Relaxed structures from a DFT study of interstitial C in Te (P3121)

They can include metastable forms and reference structures, such as a clean host or a free molecule. Learned potentials proposed many of the starting structures, and made any amorphous part.

A periodic cell (CTe54), relaxed in r2SCAN+rVV10:
55
Lattice="-13.4167 0 0 -6.7084 -11.6192 0 -6.7084 3.8731 11.8911" pbc="T T T"
Te -14.024 -8.859 0.024
Te -9.541 -8.827 0.004
Te -7.343 -4.926 0.03
Te -2.832 -4.888 0.008
Te -9.621 -1.127 0.032
Te -5.133 -1.023 0.015
Te -11.782 -4.974 0.071
Te -14.03 -1.044 0.057
Te -16.698 -7.823 1.907
Te -7.689 -7.777 1.949
Te -12.224 -7.761 2.018
Te -14.443 -3.887 2.027
Te -5.536 -3.778 1.988
Te -12.249 -0.044 2.037
Te -3.299 0.026 2.001
Te -9.969 -3.947 2.055
Te -7.797 0.048 2.06
Te -9.477 -6.751 3.922
Te -18.479 -6.677 3.856
Te -16.281 -2.859 3.935
Te -14.069 1.013 3.933
Te -9.61 1.146 3.897
Te -13.989 -6.741 3.972
Te -11.742 -2.922 4.015
Te -7.309 -2.871 3.978
Te -5.071 1.053 3.968
Te -18.5 -8.712 5.856
Te -11.776 -5.096 5.944
Te -20.66 -5.04 5.932
Te -14.293 -1.076 5.869
Te -14.049 -8.858 5.997
Te -22.979 -8.841 5.961
Te -16.3 -4.968 5.951
Te -5.125 -1.057 5.976
Te -9.735 -1.143 6.369
C -11.158 -1.103 7.837
Te -12.558 0.4 7.803
Te -16.687 -7.686 7.941
Te -9.816 -4.196 7.89
Te -18.911 -3.88 7.936
Te -14.475 -3.811 7.926
Te -21.225 -7.754 7.98
Te -12.246 -7.76 7.973
Te -16.729 0.027 7.968
Te -7.602 0.129 8.106
Te -11.504 -2.55 9.42
Te -18.478 -6.682 9.887
Te -13.999 -6.671 9.9
Te -23.034 -6.637 9.92
Te -20.667 -2.854 9.892
Te -16.234 -2.828 9.897
Te -9.449 1.113 9.92
Te -18.444 1.078 9.964
Te -14.336 1.208 10.209
Te -11.75 -4.837 11.792

A periodic cell (CTe54, charge -2), relaxed in r2SCAN+rVV10:
55
Lattice="-13.4167 0 0 -6.7084 -11.6192 0 -6.7084 3.8731 11.8911" pbc="T T T"
Te -9.42 -8.83 0.001
Te -11.729 -4.977 0.026
Te -7.295 -4.87 0.006
Te -13.964 -8.695 0.071
Te -18.515 -9.338 0.273
C -17.106 -8.956 1.773
Te -14.501 -3.845 1.944
Te -7.764 -0.036 1.891
Te -3.289 -0.023 1.946
Te -12.039 -7.76 2.032
Te -7.603 -7.762 1.982
Te -9.964 -3.886 2.021
Te -5.645 -3.717 2.035
Te -12.283 -0.312 1.994
Te -16.58 -7.045 2.303
Te -16.545 -10.265 3.333
Te -9.42 -6.68 3.933
Te -16.209 -2.814 3.933
Te -13.955 0.938 3.934
Te -5.03 1.006 3.921
Te -11.746 -2.914 4.004
Te -7.461 -2.631 4.011
Te -13.567 -6.672 4.094
Te -18.686 -6.301 4.084
Te -14.066 -8.913 5.926
Te -22.887 -8.803 5.933
Te -18.494 -8.557 5.879
Te -9.62 -1.007 5.875
Te -16.197 -4.875 5.979
Te -7.485 -4.813 6.023
Te -18.486 -1.077 5.951
Te -13.945 -1.095 5.974
Te -11.656 -5.062 6.089
Te -7.821 0.042 7.826
Te -12.287 -7.886 7.931
Te -21.172 -7.714 7.935
Te -16.743 -7.63 7.902
Te -16.659 -0.017 7.917
Te -12.086 -0.034 7.897
Te -14.339 -3.882 7.951
Te -18.975 -3.814 7.963
Te -9.938 -3.886 8.092
Te -13.911 1.043 9.821
Te -9.6 1.064 9.793
Te -14.046 -6.83 9.856
Te -23.014 -6.726 9.887
Te -18.485 -6.643 9.885
Te -16.139 -2.855 9.876
Te -20.635 -2.751 9.947
Te -18.444 0.982 9.874
Te -11.688 -3.152 10.149
Te -7.451 2.615 11.831
Te -9.681 -1.067 11.864
Te -16.236 2.732 11.857
Te -11.771 2.788 11.855

A periodic cell (CTe117, charge -2), relaxed in r2SCAN+rVV10:
118
Lattice="11.1806 11.6192 5.9455 -11.1806 11.6192 -5.9455 -6.7084 11.6192 11.8911" pbc="T T T"
Te -9.989 11.592 -3.953
Te -7.308 12.669 -1.975
Te -9.534 16.568 -1.994
Te -5.073 16.588 -2.004
Te -5.069 8.783 -1.95
Te -5.04 6.718 0.042
Te -7.273 10.607 0.026
Te -2.786 10.606 0.02
Te -9.478 14.471 -0.005
Te -5.026 14.51 -0.04
Te -0.609 14.676 -0.048
Te -11.795 18.305 0.003
Te -7.353 18.407 0.01
Te -0.611 22.208 0.014
Te -0.561 6.661 0.078
Te -3.049 18.456 0.08
Te -0.899 11.606 1.913
Te 3.388 11.653 1.936
Te -14.525 19.446 1.93
Te -1.066 3.823 2.032
Te 3.451 3.876 1.988
Te 1.221 7.665 2.028
Te -3.234 7.755 1.985
Te -5.478 11.726 1.958
Te -12.051 15.437 1.992
Te -7.691 15.533 1.974
Te -3.259 15.546 1.974
Te 1.172 15.565 1.982
Te -10.013 19.361 1.982
Te -5.586 19.421 2.031
Te -1.133 19.393 2.003
Te 3.469 19.353 1.979
Te -3.325 23.257 2.04
Te -5.039 8.868 3.885
Te -7.274 12.714 3.937
Te -2.733 12.667 3.914
Te -2.84 4.861 4.023
Te -0.589 8.749 3.96
Te 3.839 8.859 3.961
Te 1.622 12.675 3.955
Te 6.092 12.695 3.991
Te -9.467 16.545 3.965
Te 3.868 16.544 4.011
Te -5.052 16.553 3.971
Te -0.606 16.579 3.994
Te -11.837 20.336 3.955
Te -7.411 20.399 4.021
Te -2.872 20.445 4.006
Te 1.662 20.396 3.972
Te -0.577 24.233 3.996
Te -5.159 24.25 4.05
Te -7.316 10.629 5.93
Te -2.853 10.61 5.897
Te 1.582 10.586 5.929
Te -9.692 22.062 5.949
Te 6.066 10.639 6.003
Te 8.33 14.439 5.989
Te -9.523 14.462 5.965
Te -5.053 14.473 5.959
Te -0.583 14.498 5.977
Te 3.864 14.459 6.006
Te -11.735 18.243 5.964
Te -7.332 18.299 5.988
Te 1.686 18.339 5.992
Te -2.837 18.358 6.008
Te -5.077 22.117 5.967
Te -0.504 22.123 5.965
Te -14.03 22.198 5.959
Te -2.785 26.062 6.034
Te -7.356 25.593 6.208
C -6.055 25.987 7.784
Te -5.526 11.643 7.915
Te -1.08 11.603 7.925
Te -12.232 23.217 7.933
Te -3.256 23.19 7.854
Te 1.246 23.2 7.925
Te -9.934 27.093 7.903
Te 3.325 11.592 7.962
Te 5.639 15.444 8.03
Te -7.75 15.486 7.953
Te -3.288 15.498 7.952
Te 1.195 15.505 7.983
Te -5.553 19.345 7.985
Te -9.98 19.362 7.989
Te -1.112 19.405 8.008
Te 3.461 19.359 7.976
Te -7.805 22.989 7.951
Te -5.502 27.894 8.238
Te -5.367 24.687 9.252
Te 1.507 12.569 9.929
Te -7.307 12.666 9.925
Te -2.856 12.658 9.916
Te -9.548 16.532 9.935
Te -5.075 16.538 9.941
Te -0.604 16.566 9.937
Te 1.638 20.414 9.918
Te -9.528 24.269 9.909
Te -0.579 24.254 9.888
Te -5.077 32.083 9.904
Te -7.293 20.397 9.991
Te -2.965 20.552 10.002
Te -2.474 28.156 10.009
Te 3.915 16.254 10.116
Te -7.568 28.526 10.084
Te 5.995 18.44 11.834
Te -5.063 22.352 11.823
Te -5.058 14.455 11.926
Te -0.582 14.466 11.914
Te -2.866 18.393 11.914
Te 1.603 18.361 11.922
Te -0.621 22.208 11.892
Te -2.778 26.063 11.903
Te -5.052 30.006 11.894
Te -1.076 19.407 13.884
Te 3.297 19.504 13.92
Te 1.16 23.268 13.883
Te -1.037 27.099 13.933
Te 1.496 20.539 15.899

A periodic cell (CTe54, charge -2), relaxed in r2SCAN+rVV10:
55
Lattice="-13.4167 0 0 -6.7084 -11.6192 0 -6.7084 3.8731 11.8911" pbc="T T T"
Te -13.992 -8.808 0.037
Te -2.923 -5.038 0.002
Te -5.111 -1.189 0.05
Te -9.617 -8.91 0.066
Te -7.368 -5.069 0.105
Te -11.721 -4.937 0.09
Te -9.468 -1.044 0.058
Te -12.401 0.417 1.817
Te -16.819 -7.699 1.95
Te -12.229 -7.704 2.046
Te -7.713 -7.536 2.021
Te -14.561 -3.91 2.043
Te -9.841 -3.854 2.002
Te -5.468 -3.803 2.034
Te -3.245 0.018 2.05
Te -7.638 0.084 2.012
Te -11.459 -2.207 3.746
Te -14.104 1.256 3.865
Te -18.535 -6.69 3.953
Te -14.047 -6.748 3.987
Te -9.519 -6.559 3.959
Te -16.362 -2.987 3.977
Te -7.208 -2.732 3.963
Te -9.38 1.137 3.966
Te -4.96 1.072 4.005
C -12.625 -3.204 5.14
Te -13.98 -1.781 5.777
Te -18.802 -9.143 5.903
Te -13.977 -8.899 6.033
Te -22.944 -8.734 5.997
Te -16.516 -5.331 5.992
Te -20.716 -4.912 5.977
Te -18.408 -1.057 6.04
Te -9.431 -1.024 5.955
Te -12.027 -4.923 6.115
Te -16.85 -7.855 7.908
Te -9.987 -3.753 7.943
Te -12.268 0.067 7.864
Te -12.185 -7.822 8.017
Te -21.124 -7.654 7.959
Te -14.571 -4.146 8.042
Te -18.909 -3.833 7.973
Te -16.553 0.022 8.042
Te -7.616 0.068 8.025
Te -14.052 -6.681 9.838
Te -18.454 -6.749 9.921
Te -22.853 -6.619 9.923
Te -20.662 -2.742 9.889
Te -11.703 -2.611 9.868
Te -13.938 1.046 9.867
Te -9.392 1.131 9.923
Te -16.245 -2.929 9.985
Te -18.333 1.07 9.978
Te -11.968 -4.928 11.868
Te -7.394 2.701 11.855

A periodic cell (CTe54, charge -2), relaxed in r2SCAN+rVV10:
55
Lattice="-13.4167 0 0 -6.7084 -11.6192 0 -6.7084 3.8731 11.8911" pbc="T T T"
Te -13.943 -8.819 0.021
Te -9.554 -8.764 0.002
Te -18.403 -9.03 0.095
Te -14.317 -0.996 0.442
Te -5.547 -3.834 1.945
Te -16.612 -7.702 1.984
Te -12.183 -7.696 2.017
Te -7.722 -7.715 1.969
Te -14.579 -3.987 2.007
Te -9.949 -3.812 1.969
Te -3.366 -0.007 2.013
Te -11.484 0.203 1.955
C -13.526 -0.058 2.094
Te -7.434 0.112 2.09
Te -14.399 0.825 3.743
Te -18.429 -6.806 3.937
Te -9.469 -6.673 3.919
Te -11.715 -2.825 3.927
Te -7.248 -2.781 3.934
Te -13.967 -6.72 3.992
Te -16.297 -2.977 3.977
Te -5.08 1.163 4.026
Te -9.186 1.179 4.088
Te -18.597 -9.067 5.818
Te -9.625 -8.782 5.92
Te -20.702 -4.95 5.939
Te -14.021 -8.841 6.016
Te -16.313 -5.117 5.994
Te -11.772 -4.927 5.962
Te -14.214 -1.264 5.993
Te -9.413 -1.052 5.998
Te -5.092 -0.998 5.982
Te -12.314 0.017 7.74
Te -21.035 -7.742 7.817
Te -18.917 -3.832 7.917
Te -16.642 -7.788 7.95
Te -14.449 -3.882 7.961
Te -9.96 -3.797 7.952
Te -16.707 0.116 7.951
Te -7.704 0.054 8.013
Te -12.203 -7.618 8.076
Te -22.722 -6.703 9.841
Te -18.421 -6.741 9.836
Te -14.059 1.185 9.772
Te -14.062 -6.606 9.924
Te -20.66 -2.809 9.891
Te -16.218 -2.791 9.87
Te -11.749 -2.822 9.881
Te -9.594 1.039 9.886
Te -18.489 1.169 9.913
Te -15.892 2.795 11.737
Te -9.652 -1.164 11.846
Te -14.033 -0.955 11.817
Te -11.852 2.782 11.824
Te -18.48 -0.983 11.888

A periodic cell (CTe54, charge -1, atomic moments summing to 0.5 μB), relaxed in r2SCAN+rVV10:
55
Lattice="-13.4167 0 0 -6.7084 -11.6192 0 -6.7084 3.8731 11.8911" pbc="T T T"
Te -9.519 -8.755 0.037
Te -13.994 -1.153 0.006
Te -5.002 -1.002 0.001
Te -14.129 -8.951 0.075
Te -18.481 -8.868 0.059
Te -7.26 -4.876 0.092
Te -9.573 -1.181 0.054
Te -16.376 -4.999 0.233
Te -3.178 0.067 1.945
Te -16.642 -7.846 2.032
Te -12.326 -7.74 1.951
Te -7.715 -7.679 2.022
Te -14.44 -3.886 2.007
Te -10.041 -3.928 1.985
Te -7.829 -0.14 2.03
Te -12.217 -0.033 1.992
Te -5.503 -3.765 2.093
Te -14.02 -6.606 3.932
Te -11.909 -2.942 3.899
Te -9.598 0.904 3.93
Te -4.898 1.125 3.903
Te -18.426 -6.697 3.979
Te -9.49 -6.621 3.953
Te -16.16 -2.711 3.997
Te -7.343 -2.728 3.962
Te -13.928 1.061 3.958
Te -9.923 -1.352 5.801
Te -14.07 -8.71 5.935
Te -18.028 -0.985 5.867
Te -18.444 -8.763 5.996
Te -22.877 -8.717 5.975
Te -11.878 -5.072 5.986
Te -20.727 -4.827 6.018
Te -16.296 -4.837 6.021
Te -13.952 -1.029 5.992
Te -7.681 -0.093 7.14
Te -12.233 -7.725 7.938
Te -10.049 -3.885 7.946
Te -21.133 -7.646 7.974
Te -16.724 -7.622 7.989
Te -14.46 -3.832 7.976
Te -19.107 -3.621 8.009
Te -12.14 0.031 7.981
Te -16.435 0.111 7.966
C -8.037 -0.577 9.096
Te -18.354 1.019 9.807
Te -22.888 -6.663 9.928
Te -13.973 -6.734 9.92
Te -18.5 -6.596 9.947
Te -11.775 -2.868 9.941
Te -16.179 -2.756 9.941
Te -20.947 -2.493 9.928
Te -13.886 1.101 9.941
Te -9.358 0.742 10.004
Te -18.502 -1.122 11.886

A periodic cell (CTe117, charge -1, atomic moments summing to 0.5 μB), relaxed in r2SCAN+rVV10:
118
Lattice="11.1806 11.6192 5.9455 -11.1806 11.6192 -5.9455 -6.7084 11.6192 11.8911" pbc="T T T"
Te -9.969 11.603 -3.996
Te -5.119 8.732 -1.964
Te -7.311 12.641 -1.998
Te -9.55 16.518 -1.987
Te -5.089 16.488 -1.998
Te -5.085 6.645 -0.017
Te -7.326 10.597 0.01
Te -5.103 14.443 -0.007
Te -0.617 14.395 -0.031
Te -9.533 14.454 0.001
Te -11.785 18.235 0.011
Te -7.297 18.335 0.023
Te -2.824 18.271 -0.026
Te -0.558 22.146 -0.027
Te -0.612 6.592 0.061
Te -2.991 10.425 0.29
Te -14.471 19.294 1.931
Te -0.998 19.266 1.922
Te 3.429 19.334 1.938
Te -3.202 23.153 1.897
Te -1.073 3.676 2.029
Te 3.41 3.863 1.975
Te -3.215 7.557 1.961
Te 1.145 7.683 1.971
Te -5.598 11.64 2.044
Te 3.385 11.554 1.952
Te -12.234 15.411 1.998
Te -7.773 15.484 2
Te -3.315 15.47 1.977
Te 1.154 15.469 1.965
Te -10.018 19.329 1.972
Te -5.499 19.36 1.997
Te -1.095 11.566 2.085
Te -5.035 8.692 3.922
Te 1.609 12.636 3.922
Te 3.839 16.521 3.944
Te -11.853 20.328 3.94
Te -7.327 20.422 3.927
Te -2.739 20.376 3.937
Te 1.641 20.404 3.925
Te -4.941 24.15 3.909
Te -0.584 24.257 3.93
Te -2.832 4.76 3.982
Te -0.626 8.671 3.98
Te 3.882 8.752 3.971
Te -2.884 12.638 4.029
Te 6.095 12.597 3.952
Te -7.375 12.68 4.016
Te -9.55 16.513 3.987
Te -5.071 16.521 3.967
Te -0.616 16.518 3.952
Te -9.678 22.18 5.708
Te -4.685 22.06 5.813
Te 6.118 10.522 5.918
Te 1.604 10.569 5.897
Te -0.609 14.463 5.941
Te 3.844 14.464 5.917
Te -11.801 18.277 5.939
Te 1.634 18.355 5.914
Te -14.025 22.203 5.925
Te -0.488 22.178 5.942
Te -7.38 26.17 5.87
Te -2.904 10.532 5.954
Te 8.324 14.369 5.962
Te -9.558 14.466 5.983
Te -5.094 14.479 5.969
Te -2.854 18.34 5.977
Te -7.342 18.437 5.977
Te -2.822 25.955 5.976
Te -7.56 23.276 7.312
Te -5.553 11.599 7.924
Te -1.113 11.582 7.902
Te 3.378 11.616 7.856
Te 1.166 15.522 7.907
Te 5.634 15.452 7.909
Te -1.06 19.341 7.938
Te -10.043 19.364 7.921
Te 3.418 19.398 7.893
Te -12.229 23.217 7.914
Te -3.098 23.151 7.903
Te 1.23 23.242 7.949
Te -10.017 27.097 7.911
Te -5.563 27.078 7.881
Te -7.779 15.495 7.969
Te -3.368 15.541 7.966
Te -5.793 19.593 8.025
C -8.3 22.622 9.115
Te 1.56 12.684 9.777
Te 3.866 16.61 9.833
Te -5.018 24.16 9.813
Te -7.322 12.622 9.913
Te -2.871 12.649 9.888
Te -0.632 16.534 9.9
Te -2.836 20.366 9.922
Te 1.642 20.397 9.898
Te -0.585 24.233 9.934
Te -7.326 28.081 9.89
Te -2.867 28.066 9.893
Te -5.054 31.966 9.867
Te -9.554 16.492 9.958
Te -5.198 16.59 9.987
Te -7.695 20.752 9.959
Te -9.536 23.968 10.086
Te 6.099 18.269 11.841
Te -5.136 22.174 11.846
Te -5.031 29.907 11.839
Te -5.092 14.466 11.888
Te -0.608 14.46 11.865
Te -2.855 18.315 11.904
Te 1.628 18.305 11.865
Te -0.606 22.158 11.903
Te 3.851 22.187 11.891
Te -2.863 26.016 11.884
Te 3.433 19.313 13.843
Te -1.049 19.337 13.879
Te 1.182 23.201 13.874
Te -1.086 27.079 13.86
Te 1.663 20.335 15.836

A periodic cell (CTe54, charge +1, atomic moments summing to 0.6 μB), relaxed in r2SCAN+rVV10:
55
Lattice="-13.4167 0 0 -6.7084 -11.6192 0 -6.7084 3.8731 11.8911" pbc="T T T"
Te -9.576 -8.872 0.024
Te -14.011 -8.745 0.012
Te -7.268 -5.069 0.032
Te -13.994 -1.084 0.002
Te -3.285 -0.019 1.946
Te -7.763 0.101 1.923
Te -7.785 -7.839 2.002
Te -12.203 -7.693 1.982
Te -16.573 -7.644 1.951
Te -14.391 -3.812 1.973
Te -9.935 -3.84 1.974
Te -5.497 -3.801 1.992
Te -12.171 -0.004 1.974
Te -18.362 -6.444 3.788
Te -5.161 0.929 3.837
Te -13.979 -6.658 3.921
Te -16.164 -2.803 3.932
Te -11.704 -2.822 3.911
Te -7.304 -2.821 3.913
Te -13.97 0.968 3.928
Te -9.54 1.061 3.898
Te -9.526 -6.862 3.99
Te -9.886 -9.138 5.731
Te -14.068 -8.8 5.909
Te -11.76 -4.947 5.92
Te -5.223 -1.261 5.882
Te -13.991 -1.128 5.939
Te -9.518 -1.064 5.888
Te -18.617 -8.378 6.034
Te -16.171 -4.894 5.986
Te -20.526 -5.249 6.119
C -20.071 -7.16 6.895
Te -21.511 -8.22 7.925
Te -12.249 -7.75 7.896
Te -9.948 -3.875 7.892
Te -16.788 -0.084 7.863
Te -12.183 -0.046 7.916
Te -7.734 0.025 7.882
Te -16.511 -7.614 8.042
Te -18.792 -3.781 7.999
Te -14.385 -3.821 7.964
Te -11.655 -2.773 9.833
Te -18.468 1.026 9.847
Te -9.466 1.075 9.849
Te -18.387 -6.659 9.859
Te -13.924 -6.678 9.894
Te -20.658 -2.77 9.869
Te -16.154 -2.803 9.915
Te -13.926 0.869 9.929
Te -23.083 -6.556 9.978
Te -25.054 -4.943 11.814
Te -16.284 2.887 11.841
Te -22.904 -1.026 11.867
Te -18.458 -1.048 11.89
Te -11.788 2.814 11.867

A periodic cell (CTe54, charge -1, atomic moments summing to 1.8 μB), relaxed in r2SCAN+rVV10:
55
Lattice="-13.4167 0 0 -6.7084 -11.6192 0 -6.7084 3.8731 11.8911" pbc="T T T"
Te -9.519 -8.749 0.041
Te -9.54 -1.127 0.021
Te -18.516 -8.941 0.076
Te -14.081 -8.891 0.128
Te -7.269 -4.889 0.055
Te -14.014 -1.238 0.057
Te -16.355 -5.098 0.289
Te -3.194 0.035 1.944
Te -16.667 -7.821 2.045
Te -12.296 -7.702 1.978
Te -7.726 -7.679 2.014
Te -14.422 -3.893 2.03
Te -9.987 -3.894 1.971
Te -5.499 -3.783 2.043
Te -7.765 -0.091 2.005
Te -12.215 -0.022 1.987
Te -14.032 -6.566 3.916
Te -11.854 -2.888 3.885
Te -7.348 -2.713 3.922
Te -9.541 1.02 3.87
Te -4.925 1.072 3.91
Te -18.437 -6.666 3.989
Te -9.488 -6.645 3.967
Te -16.208 -2.727 4.019
Te -13.932 1.06 3.956
Te -9.801 -1.335 5.759
Te -14.066 -8.709 5.928
Te -18.167 -1.118 5.864
Te -22.897 -8.791 5.998
Te -18.419 -8.758 5.992
Te -11.862 -5.059 5.995
Te -20.748 -4.87 6.01
Te -16.281 -4.84 6.04
Te -13.932 -1.038 5.989
Te -7.652 -0.056 7.23
Te -12.265 -7.702 7.944
Te -10.062 -3.89 7.946
Te -16.5 0.055 7.948
Te -21.142 -7.672 7.961
Te -16.684 -7.632 7.991
Te -14.435 -3.811 7.987
Te -19.124 -3.629 7.983
Te -12.123 0.028 7.97
C -8.125 -0.589 9.135
Te -18.377 1.034 9.809
Te -22.914 -6.669 9.912
Te -13.977 -6.709 9.93
Te -18.461 -6.586 9.907
Te -16.187 -2.729 9.915
Te -13.91 1.107 9.877
Te -11.771 -2.873 9.951
Te -20.97 -2.492 9.97
Te -9.387 0.778 10.062
Te -18.471 -1.074 11.866
Te -11.716 2.868 11.876

A periodic cell (CTe54), relaxed in r2SCAN+rVV10:
55
Lattice="-13.4167 0 0 -6.7084 -11.6192 0 -6.7084 3.8731 11.8911" pbc="T T T"
Te -13.992 -8.751 0.01
Te -0.699 -1.029 0.02
Te -9.561 -8.848 0.055
Te -11.733 -5.095 0.124
Te -7.354 -4.972 0.052
Te -9.807 -0.486 0.101
Te -3.306 -0.095 1.932
Te -12.207 -7.779 2.039
Te -7.795 -7.803 2.044
Te -16.731 -7.697 1.977
Te -14.472 -3.91 1.96
Te -9.98 -3.872 1.967
Te -5.527 -3.892 1.975
Te -7.551 0.098 2.036
Te -12.478 0.056 2.072
Te -16.222 -2.879 3.925
Te -11.729 -2.777 3.937
Te -7.255 -2.825 3.937
Te -5.091 0.955 3.897
Te -9.407 1.089 3.928
Te -18.454 -6.752 3.97
Te -13.973 -6.678 3.965
Te -9.541 -6.681 3.966
Te -14.177 1.059 4.045
Te -16.255 -4.991 5.949
Te -11.766 -4.859 5.939
Te -18.421 -1.176 5.927
Te -9.376 -1.061 5.881
Te -18.512 -8.935 5.992
Te -14 -8.786 5.983
Te -9.608 -8.735 6
Te -20.713 -4.912 5.952
Te -14.012 -1.077 6.049
Te -16.47 -0.143 7.783
Te -16.729 -7.772 7.924
Te -18.901 -3.863 7.934
Te -14.479 -3.886 7.949
Te -9.968 -3.656 7.853
Te -12.132 0.046 7.922
Te -7.694 0.049 7.877
Te -21.272 -7.633 7.994
Te -12.263 -7.629 7.974
Te -11.783 -2.535 9.747
Te -22.959 -6.247 9.783
Te -9.531 1.026 9.802
Te -18.48 -6.737 9.882
Te -14.061 -6.636 9.904
Te -16.235 -2.861 9.918
Te -20.62 -2.758 9.88
Te -18.063 1.002 10
Te -14.462 1.105 10.05
C -16.296 1.762 10.755
Te -11.796 -4.737 11.837
Te -22.952 -1.076 11.857
Te -11.803 2.741 11.877

A periodic cell (CTe54, charge +2), relaxed in HSE06:
55
Lattice="-13.4167 0 0 -6.7084 -11.6192 0 -6.7084 3.8731 11.8911" pbc="T T T"
Te -9.555 -8.848 0.029
Te -2.894 -4.951 0.015
Te -11.687 -5.079 0.104
Te -7.309 -5.031 0.105
Te -3.37 -0.069 1.937
Te -12.443 -0.031 1.95
Te -16.721 -7.761 1.963
Te -12.244 -7.769 2.005
Te -7.814 -7.835 2.009
Te -14.551 -3.906 1.955
Te -9.976 -3.912 1.953
Te -5.591 -3.862 1.98
Te -7.602 0.07 2.072
Te -18.45 -6.737 3.922
Te -13.987 -6.73 3.943
Te -9.507 -6.735 3.948
Te -16.258 -2.906 3.924
Te -11.752 -2.884 3.897
Te -14.099 0.986 3.907
Te -5.118 0.964 3.896
Te -9.497 1.111 3.858
Te -7.264 -2.858 3.998
Te -14.007 -1.191 5.815
Te -18.467 -8.784 5.887
Te -9.542 -8.752 5.941
Te -11.784 -4.909 5.909
Te -14.01 -8.754 5.964
Te -16.265 -4.957 5.951
Te -20.683 -4.917 5.959
Te -18.507 -1.116 5.956
Te -9.706 -0.999 5.974
Te -12.077 -0.198 7.535
Te -16.537 -0.197 7.726
Te -16.759 -7.75 7.905
Te -21.216 -7.711 7.913
Te -12.302 -7.682 7.935
Te -18.943 -3.851 7.931
Te -14.51 -3.933 7.918
Te -10.029 -3.805 7.86
Te -7.962 0.048 7.955
Te -22.862 -6.394 9.703
Te -18.478 -6.702 9.84
Te -11.755 -2.861 9.844
Te -14.047 -6.712 9.873
Te -16.206 -2.938 9.908
Te -20.652 -2.811 9.876
Te -9.66 0.997 9.913
Te -17.864 0.94 9.979
Te -14.21 0.926 10.045
C -16.055 1.616 10.637
Te -7.409 2.819 11.85
Te -16.334 3.257 11.825
Te -20.675 -4.86 11.876
Te -11.766 -4.887 11.866
Te -11.851 2.862 11.87

A periodic cell (CTe54, charge +1, net moment 1 μB), relaxed in HSE06:
55
Lattice="-13.4167 0 0 -6.7084 -11.6192 0 -6.7084 3.8731 11.8911" pbc="T T T"
Te -9.548 -8.848 0.026
Te -11.7 -5.09 0.102
Te -7.329 -5.015 0.074
Te -14.541 -3.915 1.94
Te -3.352 -0.091 1.921
Te -12.245 -7.787 2.005
Te -7.809 -7.844 2.006
Te -16.75 -7.746 1.955
Te -10.004 -3.92 1.966
Te -5.575 -3.904 1.967
Te -12.47 -0.001 1.975
Te -7.583 0.046 2.018
Te -18.456 -6.797 3.935
Te -13.986 -6.742 3.936
Te -9.504 -6.749 3.945
Te -16.253 -2.937 3.909
Te -11.745 -2.871 3.907
Te -7.248 -2.86 3.946
Te -5.112 0.93 3.879
Te -9.415 1.025 3.897
Te -14.123 0.985 3.954
Te -18.504 -8.877 5.929
Te -16.268 -4.981 5.932
Te -20.69 -4.891 5.938
Te -11.771 -4.892 5.907
Te -18.457 -1.123 5.937
Te -14.023 -1.126 5.921
Te -9.478 -1.035 5.908
Te -13.997 -8.767 5.963
Te -9.555 -8.746 5.956
Te -12.202 -0.093 7.726
Te -10.025 -3.751 7.839
Te -16.51 -0.177 7.757
Te -16.781 -7.798 7.896
Te -21.237 -7.69 7.917
Te -12.303 -7.693 7.946
Te -18.947 -3.865 7.916
Te -14.531 -3.938 7.911
Te -7.832 0.027 7.908
Te -22.89 -6.342 9.694
Te -18.474 -6.752 9.844
Te -11.77 -2.772 9.802
Te -9.592 0.972 9.84
Te -14.062 -6.715 9.866
Te -16.218 -2.947 9.899
Te -20.642 -2.807 9.861
Te -17.929 0.958 10.01
Te -14.328 0.973 10.066
C -16.155 1.661 10.732
Te -11.768 -4.831 11.836
Te -11.812 2.804 11.846
Te -7.391 2.82 11.848
Te -20.672 -4.856 11.867
Te -9.56 -1.078 11.86
Te -16.403 3.347 11.858

A periodic cell (CTe54), relaxed in HSE06:
55
Lattice="-13.4167 0 0 -6.7084 -11.6192 0 -6.7084 3.8731 11.8911" pbc="T T T"
Te -16.087 -4.894 0.043
Te -5.065 -1.095 0
Te -13.943 -1.018 0.004
Te -9.517 -0.96 0.033
Te -11.859 -4.743 0.096
Te -12.236 -7.672 1.946
Te -5.798 -3.937 1.898
Te -16.752 -7.758 2.003
Te -7.798 -7.683 1.952
Te -14.297 -3.909 1.975
Te -3.306 -0.017 1.957
Te -12.244 0.06 2.005
Te -7.773 0.054 2.02
Te -10.025 -3.758 2.051
Te -4.968 1.138 3.816
Te -9.518 -6.711 3.906
Te -16.547 -3.428 3.893
Te -7.381 -2.905 3.933
Te -14.007 1.037 3.918
Te -18.479 -6.939 4.01
Te -13.933 -6.756 3.95
Te -11.753 -2.777 4.003
Te -9.489 1.04 3.984
C -16.267 -1.788 5.079
Te -14.46 -1.145 5.771
Te -18.023 -0.998 5.779
Te -9.535 -8.743 5.93
Te -7.381 -4.969 5.935
Te -13.931 -8.795 5.963
Te -11.759 -4.856 5.976
Te -9.546 -0.985 6.021
Te -18.537 -9.119 6.112
Te -16.356 -5.4 6.07
Te -21.225 -7.712 7.926
Te -12.219 -7.709 7.933
Te -19.033 -3.956 7.885
Te -14.651 -3.997 7.869
Te -10.025 -3.801 7.941
Te -16.74 -7.942 8.008
Te -12.14 0.015 7.998
Te -7.683 0.008 7.955
Te -16.507 0.16 8.114
Te -16.317 -2.975 9.845
Te -14.011 1.009 9.811
Te -18.459 -6.823 9.904
Te -22.915 -6.672 9.894
Te -13.951 -6.728 9.888
Te -20.677 -2.863 9.86
Te -11.722 -2.719 9.86
Te -18.389 1.162 9.948
Te -9.258 1.038 9.957
Te -14.189 -1.072 11.811
Te -20.7 -4.885 11.875
Te -16.24 -4.936 11.884
Te -11.742 -4.817 11.884
